Relaxed structures: HfZr4CN4

Biaxial strain was applied to HfZr4CN4 in the (11-20) plane. Positive strain is tensile. Indices refer to the conventional cell of the ordered crystal (R-3m). The atoms and the rest of the lattice relaxed, so that the only stress is the imposed one.

HfZr4CN4 (R-3m), +1% biaxial strain in the (11-20) plane, relaxed in LDA (VASP):
{"group": "C2/m", "cell": {"a": 5.619, "b": 3.191, "c": 13.379, "beta": 98.05}, "sites": [["C", "2a", 0, 0, 0], ["Hf", "2d", 0, 0.5, 0.5], ["N", "4i", 0.0988, 0.5, 0.7955], ["N", "4i", 0.1985, 0, 0.5952], ["Zr", "4i", 0.1009, 0, 0.3027], ["Zr", "4i", 0.2007, 0.5, 0.1007]]}

HfZr4CN4 (R-3m), +2% biaxial strain in the (11-20) plane, relaxed in LDA (VASP):
{"group": "C2/m", "cell": {"a": 5.675, "b": 3.171, "c": 13.511, "beta": 98.05}, "sites": [["C", "2a", 0, 0, 0], ["Hf", "2d", 0, 0.5, 0.5], ["N", "4i", 0.0991, 0.5, 0.7955], ["N", "4i", 0.1986, 0, 0.5951], ["Zr", "4i", 0.1008, 0, 0.3027], ["Zr", "4i", 0.2012, 0.5, 0.1005]]}

HfZr4CN4 (R-3m), +3% biaxial strain in the (11-20) plane, relaxed in LDA (VASP):
{"group": "C2/m", "cell": {"a": 5.73, "b": 3.153, "c": 13.644, "beta": 98.05}, "sites": [["C", "2a", 0, 0, 0], ["Hf", "2d", 0, 0.5, 0.5], ["N", "4i", 0.0995, 0.5, 0.7954], ["N", "4i", 0.1986, 0, 0.5949], ["Zr", "4i", 0.1007, 0, 0.3027], ["Zr", "4i", 0.2017, 0.5, 0.1003]]}

HfZr4CN4 (R-3m), +3% biaxial strain in the (11-20) plane, other dimensions held, relaxed in LDA (VASP):
{"group": "C2/m", "cell": {"a": 5.73, "b": 3.212, "c": 13.644, "beta": 98.05}, "sites": [["C", "2a", 0, 0, 0], ["Hf", "2d", 0, 0.5, 0.5], ["N", "4i", 0.0991, 0.5, 0.7952], ["N", "4i", 0.1984, 0, 0.5948], ["Zr", "4i", 0.1008, 0, 0.3026], ["Zr", "4i", 0.2011, 0.5, 0.1003]]}
